Relaxed structures: CaSi

In CaSi, every Si atom was replaced by Ge or Sn. Each began in the structure of CaSi, and the atoms and the lattice relaxed within its symmetry.

CaGe (Cmcm), relaxed in LDA (SIESTA):
{"group": "Cmcm", "cell": {"a": 4.431, "b": 10.607, "c": 3.939}, "sites": [["Ca", "4c", 0, 0.1371, 0.75], ["Ge", "4c", 0, 0.4224, 0.75]]}

CaGe (Cmcm), held on the lattice of CaSi, relaxed in LDA (SIESTA):
{"group": "Cmcm", "cell": {"a": 4.419, "b": 10.518, "c": 3.829}, "sites": [["Ca", "4c", 0, 0.1378, 0.75], ["Ge", "4c", 0, 0.4216, 0.75]]}
